Orthorhombic Ta2Nb3C5 from first principles

This crystal was derived from Ta2Nb3N5 (Immm; itself made from NbN by substitution) by replacing N by C.

VASP relaxed the cell in r2SCAN, with PBE PAW potentials (C, Nb_sv, Ta_pv), a 520 eV cutoff, Gaussian smearing of 0.1 eV. A copy was also relaxed with PBEsol (VASP) and the machine-learned potential MACE-MPA-0.

Computing times, on virtual CPUs of a shared server
Method | k-points | One run
r2SCAN (VASP) | 10×10×10 | not given
r2SCAN (GPAW) | 10×10×10 | 44 min on 8 CPUs
PBEsol (VASP) | 10×10×10 | not given
LAK (VASP) | 10×10×10 | not given
MACE-MPA-0 | n/a | under 1 s on 1 CPU
One run is the wall time to compute the 10-atom cell from scratch, at fixed geometry with those k-points, plus any analysis of its bands, orbitals and charges, which differs between methods.

The density of states is a broadened average over interpolated bands, and can be 20% or more from the value at the Fermi level itself. In a related crystal, the density of states at E_F still moved on a denser k-mesh. The formation energy's elemental references include diamond-cubic C.

Property | Method and value
Formation energy (eV/atom) | r2SCAN gives −0.716, PBEsol gives −0.658, MACE-MPA-0 gives −0.585
Volume per atom (Å³) | r2SCAN gives 11.21, PBEsol gives 10.99, MACE-MPA-0 gives 11.33
Bulk modulus (GPa) | MACE-MPA-0 gives 356
Density of states at E_F (states/eV per atom) | r2SCAN gives 0.33, PBEsol gives 0.33

It has no band gap in r2SCAN, and the states at the Fermi level are mainly Nb d and Ta d.

At 0 K, MACE-MPA-0 finds no imaginary vibration in a supercell of 80 atoms.

data_Ta2Nb3C5
_symmetry_space_group_name_H-M 'Immm'
_symmetry_Int_Tables_number 71
_cell_length_a 3.162
_cell_length_b 4.481
_cell_length_c 15.82
_cell_angle_alpha 90
_cell_angle_beta 90
_cell_angle_gamma 90
loop_
_atom_site_label
_atom_site_fract_x
_atom_site_fract_y
_atom_site_fract_z
C1 0 0 0.1986
C2 0 0 0.3998
C3 0 0 0
Nb1 0 0.5 0.2007
Nb2 0 0.5 0
Ta1 0.5 0 0.1